Relaxed structures from a DFT study of interstitial Ta in Y2O3 (Ia-3)

They can include metastable forms and reference structures, such as a clean host or a free molecule. Learned potentials proposed many of the starting structures, and made any amorphous part.

A periodic cell (O48TaY32, charge +3, net moment 2 μB), relaxed in HSE06:
81
Lattice="0 0 -10.6087 0 10.6087 0 10.6087 0 0" pbc="T T T"
O 3.82 1.387 -9.584
O 6.769 3.931 -9.625
O 1.536 6.673 -9.553
O 8.905 9.191 -9.397
O 4.207 9.114 -9.259
O 9.555 1.518 -9.238
O 1.068 3.807 -9.222
O 6.529 6.988 -9.206
O 1.37 9.608 -9.157
O 6.67 1.098 -9.124
O 3.943 4.289 -9.148
O 9.209 6.512 -8.931
Y 5.261 2.656 -8.326
Y 0.257 7.958 -8.271
Y 2.989 0.04 -7.983
Y 7.657 5.052 -7.982
Ta 7.966 7.95 -7.963
Y 8.275 0.24 -7.945
Y 2.335 5.252 -7.944
Y 5.067 7.942 -7.656
Y 0.062 2.636 -7.601
O 6.723 9.389 -6.995
O 1.38 1.003 -6.779
O 9.262 4.194 -6.802
O 3.953 6.292 -6.769
O 4.255 1.485 -6.705
O 6.377 3.775 -6.689
O 1.116 6.787 -6.667
O 9.402 8.912 -6.721
O 7.027 6.71 -6.53
O 3.787 9.228 -6.374
O 9.163 1.362 -6.302
O 1.503 3.905 -6.343
Y 5.27 0.013 -5.316
Y 2.657 2.291 -5.301
Y 7.986 2.977 -5.267
Y 0.019 5.288 -5.301
Y 5.318 5.252 -5.291
Y 2.673 7.589 -5.259
Y 0.029 10.598 -5.267
Y 7.952 8.266 -5.065
O 6.783 1.365 -4.303
O 3.85 3.917 -4.285
O 1.502 9.209 -4.253
O 9.129 6.657 -4.207
O 1.037 1.458 -3.929
O 9.587 3.807 -3.918
O 4.307 6.767 -3.942
O 6.305 9.148 -3.944
O 3.933 1.022 -3.846
O 6.708 4.241 -3.821
O 1.404 6.33 -3.82
O 9.243 9.542 -3.785
Y 5.305 2.642 -3.014
Y 0.054 7.931 -2.989
Y 2.308 0.003 -2.655
Y 7.603 0.045 -2.668
Y 3.016 5.289 -2.663
Y 8.329 5.247 -2.65
Y 0.018 2.651 -2.305
Y 5.269 7.971 -2.329
O 9.224 1.052 -1.497
O 1.391 4.27 -1.472
O 6.689 6.359 -1.533
O 3.919 9.571 -1.498
O 6.345 1.486 -1.4
O 4.286 3.834 -1.389
O 9.627 6.753 -1.374
O 1.016 9.134 -1.376
O 3.822 6.692 -1.065
O 6.803 9.243 -1.111
O 1.473 1.375 -1.033
O 9.149 3.928 -1.015
Y 7.98 7.634 -0.253
Y 7.946 2.315 -0.051
Y 5.294 5.303 -0.051
Y 2.65 8.312 -0.059
Y 0.005 0.04 -0.026
Y 5.304 0.004 -0.017
Y 2.666 3.001 -0.017
Y 0.054 5.279 -0.002

A periodic cell (O48TaY32, charge +2, net moment 3 μB), relaxed in HSE06:
81
Lattice="0 0 -10.6087 0 10.6087 0 10.6087 0 0" pbc="T T T"
O 3.823 1.384 -9.581
O 6.775 3.905 -9.609
O 1.532 6.675 -9.56
O 9.064 9.182 -9.427
O 4.228 9.109 -9.255
O 9.563 1.516 -9.24
O 1.058 3.814 -9.228
O 6.502 6.852 -9.195
O 1.402 9.596 -9.154
O 6.675 1.08 -9.123
O 3.94 4.28 -9.138
O 9.198 6.486 -9.061
Y 5.27 2.648 -8.323
Y 0.216 7.962 -8.292
Y 2.999 0.031 -7.977
Y 8.295 0.201 -7.952
Y 7.637 5.091 -7.975
Ta 7.966 7.95 -7.963
Y 2.324 5.261 -7.949
Y 0.053 2.644 -7.604
Y 5.107 7.939 -7.635
O 6.734 9.415 -6.866
O 1.383 1.012 -6.789
O 9.257 4.212 -6.804
O 3.921 6.305 -6.773
O 4.265 1.478 -6.699
O 6.369 3.776 -6.687
O 1.095 6.791 -6.672
O 9.43 9.049 -6.732
O 6.868 6.719 -6.5
O 3.792 9.226 -6.366
O 9.157 1.387 -6.318
O 1.5 3.909 -6.345
Y 2.662 2.29 -5.304
Y 7.98 2.983 -5.274
Y 0.008 5.299 -5.312
Y 5.32 5.28 -5.309
Y 2.663 7.591 -5.267
Y 0.012 10.596 -5.293
Y 5.295 10.605 -5.318
Y 7.954 8.279 -5.105
O 6.792 1.367 -4.293
O 3.842 3.919 -4.28
O 1.494 9.215 -4.263
O 9.125 6.66 -4.225
O 1.04 1.465 -3.932
O 9.584 3.807 -3.922
O 4.296 6.776 -3.938
O 6.321 9.141 -3.918
O 3.935 1.024 -3.84
O 6.702 4.25 -3.827
O 1.399 6.332 -3.821
O 9.242 9.547 -3.789
Y 5.307 2.646 -3.015
Y 0.046 7.936 -2.996
Y 2.306 0.001 -2.659
Y 7.607 0.037 -2.661
Y 3.017 5.291 -2.659
Y 8.325 5.255 -2.657
Y 0.016 2.646 -2.303
Y 5.277 7.965 -2.322
O 9.23 1.042 -1.491
O 1.389 4.268 -1.478
O 6.69 6.354 -1.529
O 3.924 9.569 -1.497
O 6.348 1.485 -1.396
O 4.283 3.827 -1.386
O 9.612 6.759 -1.4
O 1.027 9.125 -1.38
O 3.829 6.686 -1.055
O 6.807 9.242 -1.092
O 1.481 1.373 -1.037
O 9.141 3.925 -1.025
Y 7.978 7.621 -0.213
Y 2.66 8.31 -0.051
Y 0.003 0.012 -0.009
Y 7.952 2.309 -0.044
Y 2.662 3.002 -0.014
Y 0.028 5.296 0
Y 5.311 5.305 -0.026
Y 5.315 10.602 -0.005

A periodic cell (O48TaY32, charge +1, net moment 2 μB), relaxed in HSE06:
81
Lattice="0 0 -10.6087 0 10.6087 0 10.6087 0 0" pbc="T T T"
Y 10.59 0.006 -10.604
Y 0.003 5.306 -10.595
Y 5.309 10.608 -10.607
O 3.814 1.391 -9.571
O 6.766 3.914 -9.605
O 1.529 6.675 -9.559
O 9.099 9.193 -9.448
O 9.565 1.526 -9.241
O 1.052 3.817 -9.219
O 6.461 6.835 -9.195
O 4.223 9.12 -9.246
O 6.662 1.081 -9.128
O 3.929 4.28 -9.125
O 9.207 6.47 -9.091
O 1.399 9.602 -9.15
Y 5.279 2.657 -8.312
Y 0.197 7.965 -8.291
Y 2.99 0.032 -7.971
Y 8.283 0.151 -7.957
Y 7.629 5.149 -7.955
Ta 7.956 7.956 -7.953
Y 2.314 5.27 -7.941
Y 0.024 2.646 -7.598
Y 5.107 7.946 -7.621
O 1.375 1.022 -6.787
O 9.25 4.222 -6.784
O 3.904 6.309 -6.763
O 6.704 9.442 -6.821
O 4.251 1.485 -6.693
O 6.348 3.775 -6.669
O 1.081 6.79 -6.666
O 9.453 9.077 -6.717
O 6.813 6.716 -6.463
O 3.775 9.235 -6.353
O 9.147 1.387 -6.308
O 1.49 3.911 -6.341
Y 2.648 2.295 -5.295
Y 7.969 2.985 -5.282
Y 5.321 5.295 -5.308
Y 10.604 5.302 -5.305
Y 2.649 7.593 -5.267
Y 5.3 10.604 -5.316
Y 10.6 10.589 -5.299
Y 7.938 8.278 -5.141
O 6.784 1.375 -4.278
O 3.829 3.922 -4.271
O 1.487 9.217 -4.254
O 9.117 6.66 -4.228
O 1.03 1.47 -3.924
O 9.571 3.809 -3.913
O 4.278 6.787 -3.924
O 6.306 9.152 -3.902
O 3.922 1.031 -3.831
O 6.692 4.252 -3.818
O 1.388 6.341 -3.81
O 9.233 9.56 -3.782
Y 5.294 2.65 -3.007
Y 0.019 7.944 -2.993
Y 2.294 0.009 -2.651
Y 7.598 0.029 -2.654
Y 3.008 5.293 -2.653
Y 8.315 5.273 -2.648
Y 0.009 2.652 -2.296
Y 5.284 7.968 -2.31
O 9.22 1.05 -1.486
O 1.381 4.271 -1.471
O 6.678 6.35 -1.523
O 3.914 9.57 -1.493
O 6.341 1.494 -1.39
O 4.274 3.833 -1.378
O 9.608 6.758 -1.402
O 1.026 9.124 -1.379
O 3.817 6.693 -1.05
O 6.795 9.252 -1.077
O 1.474 1.379 -1.032
O 9.128 3.927 -1.025
Y 7.975 7.633 -0.166
Y 7.945 2.316 -0.02
Y 2.654 3.007 -0.008
Y 5.314 5.324 -0.003
Y 2.654 8.317 -0.036

A periodic cell (O48TaY32, net moment 1 μB), relaxed in HSE06:
81
Lattice="0 0 -10.6087 0 10.6087 0 10.6087 0 0" pbc="T T T"
Y 5.321 5.33 -10.603
Y 10.603 5.32 -10.583
Y 5.312 10.599 -10.6
Y 10.582 10.603 -10.591
O 3.813 1.39 -9.572
O 6.76 3.9 -9.612
O 1.534 6.668 -9.567
O 9.111 9.207 -9.471
O 9.568 1.535 -9.244
O 1.05 3.815 -9.218
O 6.442 6.799 -9.209
O 4.222 9.128 -9.249
O 1.402 9.61 -9.151
O 6.662 1.081 -9.129
O 3.926 4.273 -9.127
O 9.208 6.439 -9.112
Y 5.282 2.656 -8.314
Y 0.135 7.963 -8.284
Y 2.989 0.022 -7.967
Y 7.627 5.165 -7.963
Ta 7.957 7.955 -7.954
Y 8.285 0.137 -7.949
Y 2.314 5.28 -7.945
Y 0.022 2.646 -7.597
Y 5.169 7.948 -7.628
O 1.378 1.029 -6.786
O 9.25 4.221 -6.783
O 3.902 6.301 -6.762
O 6.704 9.473 -6.8
O 4.253 1.487 -6.693
O 6.345 3.767 -6.667
O 1.081 6.783 -6.663
O 9.472 9.113 -6.703
O 6.8 6.702 -6.44
O 9.152 1.402 -6.3
O 1.491 3.912 -6.34
O 3.769 9.242 -6.345
Y 2.652 2.294 -5.297
Y 7.967 2.989 -5.281
Y 5.329 5.307 -5.321
Y 10.6 5.311 -5.312
Y 2.656 7.596 -5.282
Y 5.309 10.591 -5.329
Y 10.593 10.582 -5.307
Y 7.949 8.284 -5.168
O 6.786 1.377 -4.273
O 3.828 3.922 -4.268
O 1.49 9.218 -4.253
O 9.129 6.662 -4.222
O 1.036 1.475 -3.922
O 9.572 3.812 -3.912
O 4.274 6.786 -3.926
O 6.302 9.151 -3.901
O 3.923 1.034 -3.828
O 6.693 4.253 -3.815
O 1.391 6.34 -3.813
O 9.243 9.566 -3.769
Y 5.297 2.651 -3.008
Y 0.021 7.945 -2.991
Y 2.294 0.006 -2.652
Y 7.598 0.021 -2.656
Y 3.008 5.296 -2.652
Y 8.315 5.282 -2.647
Y 0.006 2.651 -2.294
Y 5.282 7.966 -2.313
O 9.219 1.049 -1.489
O 1.38 4.268 -1.475
O 6.668 6.344 -1.536
O 3.912 9.571 -1.491
O 6.34 1.49 -1.391
O 4.267 3.828 -1.38
O 9.611 6.76 -1.403
O 1.029 9.125 -1.377
O 3.814 6.693 -1.05
O 6.783 9.249 -1.082
O 1.476 1.38 -1.035
O 9.125 3.925 -1.03
Y 7.964 7.626 -0.137
Y 7.946 2.312 -0.022
Y 2.651 3.008 -0.006
Y 2.647 8.315 -0.021

A periodic cell (O48TaY32, charge +5), relaxed in DD-RSH-CAM:
81
Lattice="0 0 -10.6087 0 10.6087 0 10.6087 0 0" pbc="T T T"
Y 2.612 3.031 -10.597
O 1.484 6.659 -9.559
O 3.775 1.437 -9.534
O 6.79 3.89 -9.534
O 8.601 9.176 -9.481
O 6.641 0.669 -9.313
O 4.615 9.277 -9.286
Ta 6.581 9.313 -9.348
O 9.566 1.439 -9.203
O 1.064 3.793 -9.217
O 9.236 6.3 -9.188
O 6.446 7.292 -9.212
O 3.953 4.288 -9.118
O 1.393 9.497 -9.141
Y 5.251 2.712 -8.268
Y 0.034 7.866 -8.26
Y 3.003 0.018 -7.923
Y 2.283 5.263 -7.944
Y 7.668 5.252 -7.904
Y 8.547 0.138 -7.763
Y 0.067 2.675 -7.581
Y 5.144 7.724 -7.378
O 6.715 9.446 -7.326
O 1.423 1.02 -6.795
O 9.231 4.261 -6.802
O 4.282 1.448 -6.677
O 6.371 3.8 -6.695
O 3.847 6.208 -6.689
O 1.024 6.766 -6.696
O 9.593 9.152 -6.694
O 3.845 9.168 -6.363
O 1.494 3.891 -6.346
O 6.741 6.657 -6.336
O 9.239 1.436 -6.247
Y 2.655 2.302 -5.296
Y 7.985 3.001 -5.299
Y 0.026 5.258 -5.295
Y 2.611 7.545 -5.252
Y 8.025 8.224 -5.289
Y 0.074 10.59 -5.265
Y 5.234 0.007 -5.24
Y 5.303 5.228 -5.248
O 6.811 1.331 -4.325
O 9.128 6.662 -4.296
O 1.492 9.18 -4.257
O 3.828 3.883 -4.234
O 1.087 1.456 -3.919
O 9.583 3.791 -3.926
O 4.266 6.758 -3.897
O 6.397 9.105 -3.927
O 3.957 0.99 -3.785
O 6.714 4.221 -3.829
O 1.394 6.311 -3.827
O 9.235 9.523 -3.838
Y 5.332 2.673 -3.067
Y 0.022 7.909 -3.036
Y 7.662 0.034 -2.749
Y 8.348 5.218 -2.71
Y 2.983 5.259 -2.667
Y 2.255 10.561 -2.71
Y 0.027 2.631 -2.338
Y 5.267 7.888 -2.318
O 9.254 1.004 -1.486
O 6.397 1.511 -1.475
O 1.402 4.199 -1.492
O 6.726 6.327 -1.474
O 9.683 6.655 -1.472
O 3.847 9.497 -1.545
O 4.295 3.751 -1.364
O 0.997 9.083 -1.366
O 9.135 3.861 -1.056
O 1.537 1.328 -1.027
O 3.837 6.641 -1.04
O 6.613 9.251 -0.704
Y 4.907 0.38 -0.417
Y 8.167 7.345 -0.174
Y 8.007 2.28 -0.055
Y 5.277 5.205 -0.084
Y 2.574 8.23 -0.068
Y 0.082 0.052 -0.044
Y 0.057 5.212 -0.018

A periodic cell (O48TaY32, charge +4, net moment 1 μB), relaxed in DD-RSH-CAM:
81
Lattice="0 0 -10.6087 0 10.6087 0 10.6087 0 0" pbc="T T T"
O 1.379 6.744 -9.673
O 3.863 1.36 -9.58
O 6.782 3.872 -9.578
O 9.116 9.205 -9.582
O 6.758 0.923 -9.233
O 9.589 1.471 -9.232
O 1.031 3.849 -9.237
O 6.335 6.763 -9.243
O 4.24 9.109 -9.231
O 9.192 6.33 -9.139
O 1.379 9.575 -9.126
O 3.941 4.195 -8.635
Y 5.459 2.453 -8.519
Y 10.547 7.981 -8.345
Y 2.092 5.445 -8.142
Y 7.611 5.317 -8
Y 2.947 10.574 -8.015
Y 8.322 10.576 -7.981
Y 10.588 2.581 -7.665
Y 5.334 7.996 -7.647
O 9.239 4.207 -6.795
O 6.654 9.591 -6.813
O 1.374 1.016 -6.748
O 4.212 1.955 -6.669
O 6.093 3.91 -6.674
O 3.937 6.079 -6.685
O 1.032 6.769 -6.724
O 9.544 9.11 -6.711
Ta 4.079 4.063 -6.532
O 9.123 1.366 -6.371
O 1.973 3.926 -6.401
O 6.845 6.744 -6.401
O 3.815 9.225 -6.39
Y 8.01 2.95 -5.277
Y 10.564 5.343 -5.282
Y 2.611 7.596 -5.281
Y 7.989 8.334 -5.329
Y 10.556 10.534 -5.303
Y 5.329 10.552 -5.256
Y 2.468 2.077 -5.153
Y 5.667 5.654 -4.944
O 3.925 3.922 -4.518
O 6.777 1.354 -4.276
O 9.099 6.643 -4.293
O 1.472 9.178 -4.267
O 9.605 3.785 -3.956
O 6.318 9.085 -3.955
O 0.938 1.364 -3.853
O 4.21 6.831 -3.853
O 3.886 1.018 -3.828
O 6.757 4.196 -3.766
O 1.368 6.321 -3.833
O 9.209 9.514 -3.829
Y 5.331 2.597 -3
Y 10.588 7.939 -2.991
Y 7.62 10.574 -2.659
Y 2.963 5.321 -2.601
Y 8.348 5.268 -2.622
Y 2.266 10.533 -2.616
Y 10.591 2.616 -2.289
Y 5.282 7.976 -2.264
O 9.219 1.015 -1.495
O 1.381 4.226 -1.488
O 6.656 6.304 -1.512
O 3.9 9.53 -1.487
O 6.344 1.457 -1.419
O 4.221 3.802 -1.372
O 9.528 6.768 -1.402
O 1.029 9.102 -1.392
O 9.124 3.886 -1.067
O 6.782 9.195 -1.083
O 1.486 1.365 -1.022
O 3.799 6.64 -1.006
Y 7.995 2.252 -0.064
Y 10.549 5.294 -0.055
Y 5.308 10.542 -0.063
Y 2.595 2.932 -0.023
Y 5.357 5.315 -0.047
Y 7.953 7.606 -0.023
Y 2.63 8.307 -0.02
Y 10.586 10.572 -0.025

A periodic cell (O48TaY32, charge +3, net moment 2 μB), relaxed in DD-RSH-CAM:
81
Lattice="0 0 -10.6087 0 10.6087 0 10.6087 0 0" pbc="T T T"
O 3.825 1.388 -9.578
O 6.768 3.93 -9.615
O 1.525 6.675 -9.554
O 8.904 9.182 -9.394
O 4.205 9.12 -9.25
O 9.557 1.507 -9.237
O 1.07 3.814 -9.22
O 3.94 4.278 -9.152
O 6.532 6.989 -9.198
O 1.371 9.599 -9.159
O 6.679 1.1 -9.13
O 9.201 6.514 -8.931
Y 5.266 2.651 -8.328
Y 0.251 7.951 -8.278
Y 2.99 0.037 -7.978
Y 8.282 0.234 -7.952
Y 7.65 5.058 -7.974
Ta 7.966 7.95 -7.963
Y 2.333 5.254 -7.948
Y 0.057 2.641 -7.599
Y 5.072 7.95 -7.649
O 6.731 9.387 -6.995
O 1.383 1.014 -6.775
O 9.253 4.192 -6.796
O 3.952 6.302 -6.767
O 4.254 1.478 -6.706
O 6.375 3.786 -6.69
O 1.118 6.781 -6.676
O 9.4 8.912 -6.729
O 7.028 6.719 -6.533
O 3.798 9.226 -6.372
O 9.164 1.363 -6.312
O 1.497 3.904 -6.349
Y 5.271 0.015 -5.309
Y 2.659 2.291 -5.302
Y 7.982 2.978 -5.268
Y 0.018 5.29 -5.302
Y 5.311 5.252 -5.289
Y 2.668 7.588 -5.263
Y 0.031 10.605 -5.267
Y 7.959 8.274 -5.07
O 6.779 1.368 -4.292
O 3.856 3.915 -4.28
O 1.494 9.208 -4.251
O 9.135 6.666 -4.204
O 3.931 1.027 -3.852
O 1.042 1.452 -3.927
O 9.581 3.812 -3.917
O 4.296 6.762 -3.939
O 6.315 9.149 -3.942
O 6.709 4.239 -3.828
O 1.405 6.336 -3.825
O 9.242 9.544 -3.796
Y 5.306 2.643 -3.013
Y 0.053 7.935 -2.99
Y 2.308 0.003 -2.657
Y 7.602 0.041 -2.663
Y 3.016 5.29 -2.661
Y 8.33 5.252 -2.655
Y 0.018 2.649 -2.305
Y 5.27 7.966 -2.328
O 9.223 1.053 -1.49
O 1.393 4.265 -1.466
O 6.69 6.357 -1.522
O 3.919 9.565 -1.492
O 6.351 1.48 -1.401
O 4.281 3.839 -1.391
O 9.617 6.752 -1.375
O 1.027 9.139 -1.379
O 3.829 6.693 -1.066
O 6.797 9.235 -1.113
O 1.467 1.377 -1.038
O 9.154 3.924 -1.026
Y 7.972 7.627 -0.247
Y 5.292 5.295 -0.051
Y 2.655 8.313 -0.055
Y 0.012 0.04 -0.029
Y 5.305 0.003 -0.015
Y 7.95 2.314 -0.05
Y 2.665 3.001 -0.016
Y 0.053 5.277 -0.009

A periodic cell (O48TaY32, charge +2, net moment 3 μB), relaxed in DD-RSH-CAM:
81
Lattice="0 0 -10.6087 0 10.6087 0 10.6087 0 0" pbc="T T T"
O 3.829 1.384 -9.577
O 6.773 3.904 -9.6
O 1.523 6.678 -9.56
O 9.068 9.176 -9.426
O 9.563 1.507 -9.236
O 1.059 3.822 -9.226
O 6.503 6.848 -9.189
O 4.226 9.114 -9.246
O 1.404 9.587 -9.156
O 6.684 1.082 -9.128
O 3.938 4.273 -9.143
O 9.191 6.488 -9.065
Y 5.273 2.644 -8.325
Y 0.209 7.957 -8.299
Y 3.001 0.03 -7.975
Y 8.302 0.193 -7.956
Y 7.63 5.099 -7.971
Y 2.322 5.262 -7.952
Ta 7.966 7.95 -7.963
Y 0.05 2.648 -7.602
Y 5.114 7.944 -7.628
O 6.74 9.413 -6.862
O 1.386 1.02 -6.784
O 9.248 4.21 -6.799
O 3.919 6.314 -6.771
O 4.264 1.47 -6.701
O 6.369 3.785 -6.691
O 1.097 6.786 -6.68
O 9.428 9.052 -6.738
O 6.864 6.725 -6.501
O 3.801 9.223 -6.367
O 9.159 1.389 -6.326
O 1.494 3.908 -6.349
Y 2.663 2.289 -5.305
Y 7.977 2.985 -5.275
Y 0.006 5.302 -5.315
Y 5.315 5.279 -5.308
Y 2.659 7.589 -5.269
Y 0.012 10.601 -5.292
Y 5.295 10.605 -5.313
Y 7.959 8.287 -5.112
O 6.786 1.37 -4.286
O 3.848 3.916 -4.276
O 1.485 9.213 -4.262
O 9.13 6.668 -4.223
O 1.045 1.459 -3.929
O 9.58 3.814 -3.921
O 4.289 6.771 -3.935
O 6.33 9.144 -3.917
O 3.932 1.029 -3.845
O 6.704 4.249 -3.835
O 1.4 6.336 -3.827
O 9.239 9.547 -3.798
Y 5.308 2.647 -3.016
Y 0.046 7.939 -2.998
Y 2.305 0 -2.66
Y 7.605 0.035 -2.657
Y 3.019 5.293 -2.657
Y 8.327 5.257 -2.661
Y 0.015 2.645 -2.302
Y 5.277 7.963 -2.32
O 9.228 1.044 -1.483
O 1.391 4.263 -1.473
O 6.693 6.354 -1.52
O 3.924 9.565 -1.491
O 6.352 1.478 -1.397
O 4.278 3.833 -1.389
O 9.602 6.757 -1.401
O 1.034 9.13 -1.383
O 3.838 6.688 -1.056
O 6.802 9.233 -1.095
O 1.475 1.376 -1.042
O 9.146 3.922 -1.032
Y 7.973 7.614 -0.206
Y 0.008 0.013 -0.009
Y 7.954 2.307 -0.043
Y 2.661 3.004 -0.013
Y 0.029 5.296 -0.006
Y 5.311 5.299 -0.027
Y 2.664 8.312 -0.049
Y 5.317 10.6 -0.003

A periodic cell (O48TaY32, charge +1, net moment 2 μB), relaxed in DD-RSH-CAM:
81
Lattice="0 0 -10.6087 0 10.6087 0 10.6087 0 0" pbc="T T T"
Y 10.598 0.009 -10.601
Y 0.007 5.308 -10.604
Y 5.312 10.606 -10.602
O 3.821 1.393 -9.568
O 6.766 3.912 -9.595
O 1.522 6.679 -9.556
O 9.105 9.184 -9.455
O 9.561 1.515 -9.238
O 1.05 3.825 -9.217
O 6.462 6.834 -9.192
O 4.218 9.126 -9.236
O 6.67 1.084 -9.133
O 3.928 4.274 -9.131
O 9.202 6.469 -9.107
O 1.402 9.59 -9.148
Y 5.282 2.655 -8.316
Y 0.183 7.957 -8.303
Y 2.992 0.036 -7.967
Y 8.286 0.135 -7.96
Y 7.627 5.167 -7.951
Ta 7.956 7.955 -7.957
Y 2.311 5.266 -7.945
Y 0.022 2.646 -7.596
Y 5.12 7.954 -7.609
O 1.375 1.028 -6.781
O 9.242 4.218 -6.779
O 3.901 6.32 -6.764
O 6.71 9.441 -6.805
O 4.254 1.477 -6.694
O 6.351 3.787 -6.674
O 1.085 6.785 -6.676
O 9.449 9.076 -6.719
O 6.807 6.727 -6.457
O 3.782 9.232 -6.356
O 9.146 1.39 -6.316
O 1.483 3.909 -6.344
Y 2.652 2.291 -5.299
Y 7.965 2.988 -5.28
Y 5.314 5.294 -5.31
Y 10.6 5.305 -5.31
Y 2.647 7.592 -5.267
Y 5.297 10.603 -5.309
Y 10.595 10.597 -5.299
Y 7.936 8.286 -5.138
O 6.776 1.377 -4.272
O 3.832 3.921 -4.264
O 1.475 9.216 -4.257
O 9.123 6.669 -4.222
O 1.036 1.465 -3.922
O 9.569 3.817 -3.913
O 4.272 6.78 -3.924
O 6.313 9.155 -3.894
O 3.919 1.038 -3.834
O 6.693 4.255 -3.828
O 1.39 6.342 -3.821
O 9.229 9.556 -3.789
Y 5.299 2.654 -3.01
Y 0.026 7.945 -2.995
Y 2.292 0.003 -2.655
Y 7.595 0.032 -2.65
Y 8.317 5.27 -2.653
Y 3.012 5.299 -2.648
Y 0.004 2.648 -2.293
Y 5.278 7.965 -2.308
O 9.219 1.047 -1.475
O 1.384 4.264 -1.47
O 6.683 6.355 -1.513
O 3.914 9.569 -1.483
O 6.343 1.485 -1.391
O 4.267 3.837 -1.381
O 9.599 6.756 -1.409
O 1.031 9.131 -1.38
O 6.79 9.242 -1.08
O 1.472 1.382 -1.039
O 9.136 3.925 -1.031
O 3.829 6.695 -1.046
Y 7.976 7.625 -0.164
Y 7.947 2.315 -0.023
Y 2.652 3.011 -0.004
Y 5.317 5.313 -0.005
Y 2.657 8.319 -0.036

A periodic cell (O48TaY32, net moment 1 μB), relaxed in DD-RSH-CAM:
81
Lattice="0 0 -10.6087 0 10.6087 0 10.6087 0 0" pbc="T T T"
Y -0.001 5.32 -10.591
Y 5.32 5.321 -10.607
Y 5.311 10.601 -10.601
Y 10.591 10.607 -10.592
O 3.818 1.393 -9.569
O 6.758 3.896 -9.605
O 1.525 6.674 -9.564
O 9.123 9.205 -9.472
O 9.564 1.524 -9.238
O 1.05 3.823 -9.216
O 6.439 6.788 -9.206
O 4.219 9.134 -9.244
O 1.406 9.605 -9.154
O 6.668 1.083 -9.135
O 3.923 4.269 -9.131
O 9.206 6.439 -9.123
Y 5.281 2.654 -8.32
Y 0.131 7.962 -8.288
Y 2.994 0.023 -7.965
Y 7.625 5.173 -7.963
Ta 7.956 7.956 -7.957
Y 8.288 0.129 -7.949
Y 2.309 5.279 -7.946
Y 0.023 2.648 -7.593
Y 5.173 7.949 -7.624
O 1.381 1.033 -6.78
O 9.244 4.218 -6.777
O 3.897 6.306 -6.758
O 6.707 9.472 -6.789
O 4.254 1.479 -6.696
O 6.348 3.778 -6.674
O 1.084 6.777 -6.667
O 9.472 9.122 -6.706
O 6.789 6.707 -6.44
O 9.155 1.406 -6.307
O 1.485 3.909 -6.343
O 3.778 9.237 -6.348
Y 2.654 2.288 -5.298
Y 7.966 2.993 -5.279
Y 5.322 5.304 -5.32
Y 10.601 5.311 -5.311
Y 2.655 7.592 -5.28
Y 5.305 10.591 -5.321
Y 10.592 10.589 -5.305
Y 7.949 8.287 -5.173
O 6.78 1.38 -4.27
O 3.831 3.918 -4.264
O 1.48 9.215 -4.254
O 9.135 6.667 -4.219
O 1.04 1.472 -3.918
O 9.57 3.818 -3.909
O 4.271 6.78 -3.923
O 6.307 9.154 -3.897
O 3.919 1.039 -3.83
O 6.696 4.253 -3.824
O 1.394 6.342 -3.818
O 9.239 9.563 -3.778
Y 5.299 2.653 -3.014
Y 0.024 7.945 -2.993
Y 2.29 0.004 -2.654
Y 7.593 0.022 -2.655
Y 3.014 5.298 -2.649
Y 8.319 5.28 -2.648
Y 0.005 2.649 -2.289
Y 5.28 7.965 -2.31
O 9.216 1.049 -1.479
O 1.385 4.263 -1.473
O 6.674 6.348 -1.524
O 3.909 9.569 -1.485
O 6.343 1.484 -1.394
O 4.263 3.83 -1.385
O 9.604 6.757 -1.406
O 1.033 9.131 -1.38
O 6.777 9.243 -1.084
O 1.473 1.385 -1.04
O 9.132 3.922 -1.033
O 3.824 6.696 -1.049
Y 7.963 7.624 -0.129
Y 7.946 2.309 -0.024
Y 2.65 3.014 -0.005
Y 2.648 8.319 -0.023

A periodic cell (O48TaY32, charge +5), relaxed in HSE06:
81
Lattice="0 0 -10.6087 0 10.6087 0 10.6087 0 0" pbc="T T T"
O 1.371 6.744 -9.678
O 3.868 1.352 -9.57
O 9.108 9.196 -9.572
O 6.772 3.861 -9.548
O 6.764 0.894 -9.222
O 9.589 1.469 -9.22
O 1.023 3.848 -9.22
O 6.319 6.754 -9.24
O 4.239 9.097 -9.22
O 9.191 6.32 -9.115
O 1.373 9.57 -9.103
O 3.907 4.145 -8.596
Y 5.476 2.415 -8.517
Y 10.542 7.977 -8.33
Y 2.077 5.455 -8.157
Y 7.609 5.318 -7.989
Y 2.941 10.563 -8.001
Y 8.328 10.564 -7.967
Y 10.582 2.571 -7.652
Y 5.347 8.006 -7.643
O 9.219 4.197 -6.786
O 6.648 9.598 -6.803
O 1.372 1.003 -6.725
O 4.166 1.977 -6.687
O 1.046 6.751 -6.713
O 9.549 9.091 -6.694
Ta 4.033 4.013 -6.56
O 6.011 3.96 -6.612
O 3.983 5.99 -6.613
O 9.117 1.353 -6.353
O 1.999 3.885 -6.428
O 6.843 6.739 -6.386
O 3.806 9.199 -6.376
Y 10.534 5.347 -5.273
Y 2.603 7.59 -5.254
Y 7.993 8.335 -5.317
Y 10.55 10.518 -5.287
Y 8.026 2.93 -5.245
Y 5.319 10.515 -5.228
Y 2.435 2.056 -5.118
Y 5.715 5.696 -4.876
O 3.983 3.962 -4.584
O 6.773 1.332 -4.274
O 9.064 6.626 -4.287
O 1.477 9.171 -4.253
O 9.617 3.771 -3.944
O 6.304 9.045 -3.947
O 3.88 1.026 -3.821
O 0.914 1.352 -3.829
O 1.352 6.3 -3.818
O 4.205 6.824 -3.833
O 9.207 9.503 -3.806
O 6.759 4.187 -3.749
Y 5.338 2.584 -2.983
Y 10.584 7.931 -2.969
Y 2.949 5.328 -2.565
Y 8.354 5.256 -2.598
Y 2.262 10.523 -2.596
Y 7.623 10.565 -2.643
Y 10.584 2.607 -2.265
Y 5.275 7.974 -2.238
O 9.215 1.001 -1.484
O 1.372 4.22 -1.474
O 6.645 6.285 -1.528
O 3.898 9.53 -1.482
O 6.339 1.458 -1.402
O 4.216 3.787 -1.374
O 9.522 6.767 -1.385
O 1.02 9.089 -1.377
O 6.786 9.188 -1.07
O 1.489 1.353 -1.003
O 9.11 3.878 -1.043
O 3.789 6.629 -0.975
Y 7.997 2.242 -0.051
Y 5.365 5.3 -0.057
Y 5.305 10.531 -0.055
Y 2.591 2.92 -0.01
Y 10.538 5.285 -0.041
Y 7.95 7.603 -0.008
Y 2.626 8.308 -0.008
Y 10.583 10.563 -0.01
